Relaxed structures: MoAl5

The amount of Zn in MoAl5 was varied, by putting it in place of one Mo atom in cells of 48 and 24 atoms. In each cell the atoms and the lattice relaxed.

MoAl5 (R-3c), relaxed in vdW-DF3-opt1 (Quantum ESPRESSO):
{"group": "R-3c", "cell": {"a": 4.927, "c": 26.126}, "sites": [["Al", "12c", 0, 0, 0.1693], ["Al", "18e", 0, 0.3461, 0.25], ["Mo", "6b", 0, 0, 0]]}

Zn substituting for Mo in MoAl5 (R-3c), 12.5% Zn, relaxed in r2SCAN (our DFT code):
{"group": "R-3", "cell": {"a": 9.791, "c": 26.441}, "sites": [["Al", "6c", 0, 0, 0.1668], ["Al", "6c", 0, 0, 0.3317], ["Al", "18f", 0.0009, 0.5032, 0.1687], ["Al", "18f", 0.0014, 0.3387, 0.5836], ["Al", "18f", 0.0034, 0.8325, 0.2492], ["Al", "18f", 0.0056, 0.8379, 0.9164], ["Al", "18f", 0.0084, 0.5049, 0.331], ["Al", "18f", 0.011, 0.1685, 0.4175], ["Mo", "3b", 0, 0, 0.5], ["Mo", "9d", 0, 0.5, 0.5], ["Mo", "9e", 0, 0.5, 0], ["Zn", "3a", 0, 0, 0]]}

Zn substituting for Mo in MoAl5 (R-3c), 12.5% Zn, relaxed in PBEsol (our DFT code):
{"group": "R-3", "cell": {"a": 9.813, "c": 26.383}, "sites": [["Al", "6c", 0, 0, 0.1667], ["Al", "6c", 0, 0, 0.3315], ["Al", "18f", 0.0009, 0.5037, 0.1689], ["Al", "18f", 0.0012, 0.3393, 0.5836], ["Al", "18f", 0.0038, 0.832, 0.2491], ["Al", "18f", 0.0062, 0.8381, 0.9166], ["Al", "18f", 0.0093, 0.5053, 0.3309], ["Al", "18f", 0.0128, 0.1688, 0.4176], ["Mo", "3b", 0, 0, 0.5], ["Mo", "9d", 0, 0.5, 0.5], ["Mo", "9e", 0, 0.5, 0], ["Zn", "3a", 0, 0, 0]]}

Zn substituting for Mo in MoAl5 (R-3c), 12.5% Zn, relaxed in vdW-DF3-opt1 (Quantum ESPRESSO):
{"group": "R-3", "cell": {"a": 9.848, "c": 26.347}, "sites": [["Al", "6c", 0, 0, 0.1664], ["Al", "6c", 0, 0, 0.3313], ["Al", "18f", 0.001, 0.5043, 0.1692], ["Al", "18f", 0.0015, 0.3402, 0.5837], ["Al", "18f", 0.0045, 0.8322, 0.2489], ["Al", "18f", 0.0064, 0.8381, 0.9168], ["Al", "18f", 0.01, 0.5057, 0.3307], ["Al", "18f", 0.0145, 0.1693, 0.4177], ["Mo", "3b", 0, 0, 0.5], ["Mo", "9d", 0, 0.5, 0.5], ["Mo", "9e", 0, 0.5, 0], ["Zn", "3a", 0, 0, 0]]}

Zn substituting for Mo in MoAl5 (R-3c), 12.5% Zn, relaxed in r2SCAN+SOC (our DFT code):
{"group": "R-3", "cell": {"a": 9.791, "c": 26.445}, "sites": [["Al", "6c", 0, 0, 0.1683], ["Al", "6c", 0, 0, 0.3332], ["Al", "18f", 0.0009, 0.4976, 0.6687], ["Al", "18f", 0.0014, 0.6628, 0.0836], ["Al", "18f", 0.0035, 0.171, 0.7492], ["Al", "18f", 0.0056, 0.1677, 0.4164], ["Al", "18f", 0.0084, 0.5035, 0.8311], ["Al", "18f", 0.011, 0.8425, 0.9175], ["Mo", "3a", 0, 0, 0], ["Mo", "9d", 0, 0.5, 0.5], ["Mo", "9e", 0, 0.5, 0], ["Zn", "3b", 0, 0, 0.5]]}

Zn substituting for Mo in MoAl5 (R-3c), 12.5% Zn, relaxed in HSE06 (our DFT code):
{"group": "R-3", "cell": {"a": 9.841, "c": 26.321}, "sites": [["Al", "6c", 0, 0, 0.1666], ["Al", "6c", 0, 0, 0.3311], ["Al", "18f", 0.0011, 0.5044, 0.1693], ["Al", "18f", 0.0014, 0.3405, 0.5838], ["Al", "18f", 0.0045, 0.8319, 0.2489], ["Al", "18f", 0.0068, 0.8381, 0.9165], ["Al", "18f", 0.0107, 0.5062, 0.3304], ["Al", "18f", 0.0154, 0.1694, 0.4177], ["Mo", "3b", 0, 0, 0.5], ["Mo", "9d", 0, 0.5, 0.5], ["Mo", "9e", 0, 0.5, 0], ["Zn", "3a", 0, 0, 0]]}

Zn substituting for Mo in MoAl5 (R-3c), 25% Zn, relaxed in r2SCAN (our DFT code):
{"group": "R-3", "cell": {"a": 4.902, "c": 53.179}, "sites": [["Al", "6c", 0, 0, 0.0832], ["Al", "6c", 0, 0, 0.1651], ["Al", "6c", 0, 0, 0.3344], ["Al", "6c", 0, 0, 0.4151], ["Al", "18f", 0.0009, 0.6592, 0.6254], ["Al", "18f", 0.0035, 0.3412, 0.8761], ["Mo", "3a", 0, 0, 0], ["Mo", "6c", 0, 0, 0.2513], ["Zn", "3b", 0, 0, 0.5]]}

Zn substituting for Mo in MoAl5 (R-3c), 25% Zn, relaxed in PBEsol (our DFT code):
{"group": "R-3", "cell": {"a": 4.911, "c": 53.167}, "sites": [["Al", "6c", 0, 0, 0.0851], ["Al", "6c", 0, 0, 0.1655], ["Al", "6c", 0, 0, 0.3349], ["Al", "6c", 0, 0, 0.4169], ["Al", "18f", 0.0011, 0.3435, 0.1255], ["Al", "18f", 0.004, 0.6618, 0.3763], ["Mo", "3b", 0, 0, 0.5], ["Mo", "6c", 0, 0, 0.2485], ["Zn", "3a", 0, 0, 0]]}

Zn substituting for Mo in MoAl5 (R-3c), 25% Zn, relaxed in vdW-DF3-opt1 (Quantum ESPRESSO):
{"group": "R-3", "cell": {"a": 4.926, "c": 53.17}, "sites": [["Al", "6c", 0, 0, 0.0852], ["Al", "6c", 0, 0, 0.1654], ["Al", "6c", 0, 0, 0.3351], ["Al", "6c", 0, 0, 0.4169], ["Al", "18f", 0.0011, 0.344, 0.1255], ["Al", "18f", 0.0041, 0.6618, 0.3763], ["Mo", "3b", 0, 0, 0.5], ["Mo", "6c", 0, 0, 0.2485], ["Zn", "3a", 0, 0, 0]]}

Zn substituting for Mo in MoAl5 (R-3c), 25% Zn, relaxed in r2SCAN+SOC (our DFT code):
{"group": "R-3", "cell": {"a": 4.901, "c": 53.209}, "sites": [["Al", "6c", 0, 0, 0.0849], ["Al", "6c", 0, 0, 0.1656], ["Al", "6c", 0, 0, 0.3349], ["Al", "6c", 0, 0, 0.4168], ["Al", "18f", 0.001, 0.3417, 0.1254], ["Al", "18f", 0.0035, 0.6623, 0.3762], ["Mo", "3b", 0, 0, 0.5], ["Mo", "6c", 0, 0, 0.2487], ["Zn", "3a", 0, 0, 0]]}

Zn substituting for Mo in MoAl5 (R-3c), 25% Zn, relaxed in HSE06 (our DFT code):
{"group": "R-3", "cell": {"a": 4.925, "c": 53.133}, "sites": [["Al", "6c", 0, 0, 0.0854], ["Al", "6c", 0, 0, 0.1653], ["Al", "6c", 0, 0, 0.3352], ["Al", "6c", 0, 0, 0.4169], ["Al", "18f", 0.0009, 0.3446, 0.1256], ["Al", "18f", 0.0045, 0.6761, 0.7099], ["Mo", "3b", 0, 0, 0.5], ["Mo", "6c", 0, 0, 0.2484], ["Zn", "3a", 0, 0, 0]]}
